Relaxed structures: In7As6Sb

In In7As6Sb, one As atom in 12 (site 5 of 6) was replaced by S, Sn or Te. All runs used one cell of 28 atoms, in which the atoms and the lattice relaxed.

In7As6Sb (P1), relaxed in HSE06:
28
Lattice="0.0009 -8.738 0.0015 -9.4777 -2.1835 -0.0035 3.9862 4.3702 -9.8879" pbc="T T T"
In -0.514 -2.182 -8.856
In -0.515 2.187 -8.857
As -1.98 -4.367 -8.539
As -1.981 0.002 -8.54
In 2.879 -4.367 -7.491
In 2.878 0.002 -7.492
As 1.436 -2.182 -7.071
As 1.435 2.187 -7.072
In -2.849 -4.368 -6.045
In -2.85 0.001 -6.046
Sb -4.494 -6.553 -5.65
Sb -4.495 -2.184 -5.651
In 0.545 -6.553 -4.563
In 0.544 -2.184 -4.564
As -0.921 -4.369 -4.236
As -0.921 0 -4.236
In -5.521 -2.184 -3.051
In -5.52 -6.553 -3.05
As -6.995 -8.738 -2.752
As -6.996 -4.369 -2.753
In -1.997 -4.368 -1.81
In -1.998 0.001 -1.811
As -3.455 -6.553 -1.402
As -3.456 -2.184 -1.403
In -8.035 -8.737 -0.319
In -8.036 -4.368 -0.32
As -0.04 -8.738 -0.019
As -0.04 -4.369 -0.02

S substituting for As (site 5 of 6) in In7As6Sb (P1), 1 in 12, relaxed in r2SCAN:
28
Lattice="-0.0097 -8.7743 0.0067 -9.4984 -2.2042 0.0062 4.008 4.3993 -9.9316" pbc="T T T"
In -0.511 -2.219 -8.88
In -0.51 2.223 -8.891
As -2.018 -4.384 -8.553
S -1.982 0.005 -8.564
In 2.845 -4.381 -7.547
In 2.883 0.013 -7.54
As 1.43 -2.166 -7.082
As 1.428 2.189 -7.094
In -2.844 0.002 -6.059
In -2.829 -4.389 -6.042
Sb -4.517 -6.573 -5.697
Sb -4.498 -2.197 -5.69
In 0.545 -6.576 -4.569
In 0.555 -2.194 -4.557
As -0.915 0.004 -4.252
As -0.913 -4.383 -4.23
In -5.515 -6.605 -3.06
In -5.518 -2.179 -3.067
As -7.011 -8.778 -2.754
As -6.967 -4.39 -2.758
In -1.991 -4.383 -1.803
In -2.019 -0.01 -1.811
As -3.47 -6.565 -1.381
As -3.476 -2.21 -1.393
In -8.066 -8.788 -0.328
In -8.063 -4.397 -0.349
As -0.025 -4.385 -0.008
As -0.035 0 -0.023

S substituting for As (site 5 of 6) in In7As6Sb (P1), 1 in 12, relaxed in PBEsol:
28
Lattice="-0.0093 -8.7449 0.0086 -9.4527 -2.1963 0.0029 3.9846 4.3864 -9.8831" pbc="T T T"
In -0.512 -2.207 -8.833
In -0.512 2.215 -8.846
As -2.013 -4.367 -8.514
S -1.972 0.007 -8.528
In 2.817 -4.364 -7.512
In 2.864 0.014 -7.502
As 1.416 2.18 -7.053
As 1.419 -2.155 -7.038
In -2.82 -4.375 -6.014
In -2.835 0.006 -6.043
Sb -4.504 -6.549 -5.677
Sb -4.478 -2.188 -5.667
In 0.537 -6.555 -4.539
In 0.547 -2.184 -4.525
As -0.911 -4.369 -4.211
As -0.919 0.005 -4.233
In -5.49 -2.169 -3.055
In -5.484 -6.585 -3.048
As -6.975 -8.747 -2.742
As -6.926 -4.375 -2.75
In -1.978 -4.366 -1.794
In -2.012 -0.011 -1.801
As -3.447 -6.541 -1.373
As -3.457 -2.204 -1.387
In -8.031 -8.759 -0.327
In -8.016 -4.381 -0.347
As -0.021 -4.369 -0.007
As -0.034 -0.002 -0.024

S substituting for As (site 5 of 6) in In7As6Sb (P1), 1 in 12, relaxed in HSE06:
28
Lattice="-0.0118 -8.7572 0.0009 -9.5205 -2.202 -0.0034 4.0095 4.385 -9.9277" pbc="T T T"
In -0.511 -2.219 -8.886
In -0.51 2.215 -8.89
As -2.031 -4.377 -8.559
S -1.991 -0.002 -8.567
In 2.851 -4.377 -7.545
In 2.885 0.003 -7.536
As 1.424 -2.171 -7.088
As 1.427 2.179 -7.093
In -2.855 0.001 -6.066
In -2.85 -4.385 -6.046
Sb -4.538 -6.567 -5.706
Sb -4.517 -2.194 -5.699
In 0.533 -6.568 -4.573
In 0.549 -2.191 -4.561
As -0.93 -0.001 -4.255
As -0.928 -4.376 -4.236
In -5.532 -6.595 -3.071
In -5.534 -2.182 -3.074
As -7.035 -8.765 -2.772
As -6.991 -4.388 -2.771
In -1.998 -4.379 -1.803
In -2.017 -0.01 -1.805
As -3.485 -6.559 -1.393
As -3.487 -2.207 -1.399
In -8.074 -4.388 -0.356
In -8.083 -8.771 -0.341
As -0.042 -8.757 -0.019
As -0.024 -4.374 -0.011

Sn substituting for As (site 5 of 6) in In7As6Sb (P1), 1 in 12, relaxed in r2SCAN:
28
Lattice="0.0007 -8.6984 0.002 -9.623 -2.1738 0.0013 4.0524 4.3512 -9.9787" pbc="T T T"
In -0.416 -2.216 -8.963
In -0.415 2.218 -8.956
As -2.009 -4.346 -8.622
Sn -2.064 0 -8.609
In 2.941 0.002 -7.569
In 3.011 -4.348 -7.54
As 1.506 -2.202 -7.143
As 1.508 2.204 -7.128
In -2.848 -4.339 -6.113
In -2.86 -0.006 -5.985
Sb -4.591 -2.185 -5.658
Sb -4.551 -6.51 -5.628
In 0.568 -6.515 -4.619
In 0.571 -2.181 -4.647
As -0.935 -4.345 -4.279
As -0.892 -0.003 -4.238
In -5.658 -6.501 -3.043
In -5.637 -2.192 -3.042
As -7.124 -8.699 -2.77
As -7.171 -4.344 -2.778
In -2.063 -4.365 -1.849
In -2.014 0.017 -1.844
As -3.533 -6.547 -1.462
As -3.501 -2.151 -1.452
In -8.27 -4.353 -0.355
In -8.169 -8.694 -0.324
As -0.087 -8.674 -0.027
As -0.111 -4.375 -0.049

Sn substituting for As (site 5 of 6) in In7As6Sb (P1), 1 in 12, relaxed in PBEsol:
28
Lattice="0.0001 -8.6667 -0.0022 -9.5937 -2.1666 0.0004 4.0404 4.3308 -9.9346" pbc="T T T"
In -0.415 -2.216 -8.926
In -0.412 2.208 -8.913
As -2.003 -4.336 -8.591
Sn -2.059 -0.005 -8.578
In 3.005 -4.334 -7.509
In 2.931 -0.001 -7.536
As 1.501 -2.197 -7.113
As 1.506 2.195 -7.095
In -2.833 -4.324 -6.091
In -2.854 -0.009 -5.956
Sb -4.535 -6.485 -5.606
Sb -4.577 -2.183 -5.637
In 0.567 -6.492 -4.603
In 0.571 -2.177 -4.628
As -0.93 -4.331 -4.261
As -0.887 -0.006 -4.224
In -5.645 -6.477 -3.032
In -5.618 -2.184 -3.027
As -7.102 -8.669 -2.764
As -7.147 -4.326 -2.763
In -2.06 -4.351 -1.845
In -2.01 0.014 -1.838
As -3.524 -6.526 -1.461
As -3.49 -2.145 -1.445
In -8.256 -4.34 -0.355
In -8.143 -8.662 -0.326
As -0.113 -4.362 -0.052
As -0.086 -8.64 -0.032

Sn substituting for As (site 5 of 6) in In7As6Sb (P1), 1 in 12, relaxed in HSE06:
28
Lattice="0.0011 -8.6752 -0.0191 -9.6106 -2.1676 -0.0032 4.0477 4.3153 -9.9663" pbc="T T T"
In -0.404 -2.231 -8.977
In -0.407 2.187 -8.944
As -2.013 -4.358 -8.621
Sn -2.078 -0.032 -8.596
In 2.946 -0.015 -7.566
In 3.013 -4.353 -7.548
As 1.505 -2.213 -7.148
As 1.506 2.179 -7.113
In -2.858 -4.338 -6.115
In -2.854 0.003 -5.981
Sb -4.58 -2.179 -5.666
Sb -4.555 -6.502 -5.635
In 0.568 -2.186 -4.664
In 0.567 -6.509 -4.63
As -0.94 -4.344 -4.288
As -0.893 -0.016 -4.231
In -5.646 -6.481 -3.061
In -5.625 -2.192 -3.059
As -7.112 -8.679 -2.79
As -7.169 -4.335 -2.8
In -2.057 -4.363 -1.857
In -2.001 0.004 -1.843
As -3.525 -6.544 -1.477
As -3.502 -2.156 -1.451
In -8.25 -4.343 -0.382
In -8.158 -8.675 -0.348
As -0.109 -4.364 -0.058
As -0.085 -8.657 -0.04

Te substituting for As (site 5 of 6) in In7As6Sb (P1), 1 in 12, relaxed in r2SCAN:
28
Lattice="-0.0113 -8.8447 0.0073 -9.5781 -2.2235 0.0123 4.0483 4.4358 -10.0047" pbc="T T T"
In -0.372 -2.373 -8.976
In -0.367 2.384 -8.985
As -2.019 -4.415 -8.616
Te -2.002 0.008 -8.618
In 2.943 -4.421 -7.566
In 2.917 0.017 -7.599
As 1.507 -2.208 -7.132
As 1.503 2.231 -7.127
In -2.828 -4.418 -6.085
In -2.945 -0.007 -5.873
Sb -4.544 -6.587 -5.671
Sb -4.56 -2.255 -5.694
In 0.539 -6.616 -4.611
In 0.55 -2.225 -4.635
As -0.924 -4.415 -4.256
As -0.881 0.001 -4.25
In -5.617 -6.643 -3.058
In -5.598 -2.217 -3.065
As -7.079 -8.854 -2.786
As -7.078 -4.425 -2.8
In -2.039 -4.435 -1.823
In -2.016 0.008 -1.837
As -3.507 -6.641 -1.443
As -3.484 -2.205 -1.446
In -8.322 -4.433 -0.474
In -8.126 -8.861 -0.349
As -0.078 -8.809 -0.008
As -0.069 -4.457 -0.025

Te substituting for As (site 5 of 6) in In7As6Sb (P1), 1 in 12, relaxed in PBEsol:
28
Lattice="-0.0105 -8.8123 0.0091 -9.5315 -2.2145 0.0083 4.0237 4.4213 -9.9535" pbc="T T T"
In -0.378 -2.359 -8.929
In -0.374 2.374 -8.939
As -2.018 -4.397 -8.577
Te -1.999 0.01 -8.579
In 2.897 0.019 -7.558
In 2.921 -4.403 -7.525
As 1.497 -2.197 -7.092
As 1.491 2.224 -7.088
In -2.817 -4.4 -6.055
In -2.936 -0.005 -5.852
Sb -4.542 -2.248 -5.668
Sb -4.526 -6.559 -5.645
In 0.533 -6.591 -4.584
In 0.547 -2.216 -4.606
As -0.919 -4.398 -4.234
As -0.877 0.001 -4.233
In -5.568 -2.207 -3.05
In -5.588 -6.618 -3.042
As -7.041 -8.821 -2.776
As -7.038 -4.408 -2.787
In -2.028 -4.418 -1.813
In -2.007 0.008 -1.831
As -3.485 -6.616 -1.436
As -3.462 -2.196 -1.441
In -8.279 -4.415 -0.469
In -8.088 -8.829 -0.351
As -0.078 -8.775 -0.007
As -0.068 -4.442 -0.024

Te substituting for As (site 5 of 6) in In7As6Sb (P1), 1 in 12, relaxed in HSE06:
28
Lattice="-0.0233 -8.8108 0.0031 -9.6067 -2.2278 -0.0027 4.0505 4.4195 -10.0138" pbc="T T T"
In -0.39 -2.37 -8.993
In -0.378 2.37 -8.999
As -2.05 -4.403 -8.634
Te -2.026 0.005 -8.634
In 2.936 -4.408 -7.574
In 2.921 0.016 -7.603
As 1.49 -2.199 -7.15
As 1.491 2.219 -7.141
In -2.85 -4.407 -6.097
In -2.96 -0.015 -5.886
Sb -4.578 -6.567 -5.694
Sb -4.588 -2.253 -5.711
In 0.529 -6.593 -4.622
In 0.543 -2.221 -4.643
As -0.945 -4.402 -4.266
As -0.897 0 -4.257
In -5.637 -6.63 -3.078
In -5.613 -2.217 -3.083
As -7.117 -8.829 -2.808
As -7.107 -4.417 -2.822
In -2.045 -4.422 -1.827
In -2.019 -0.001 -1.836
As -3.53 -6.62 -1.453
As -3.504 -2.203 -1.454
In -8.337 -4.429 -0.487
In -8.152 -8.837 -0.366
As -0.089 -8.774 -0.013
As -0.077 -4.436 -0.027
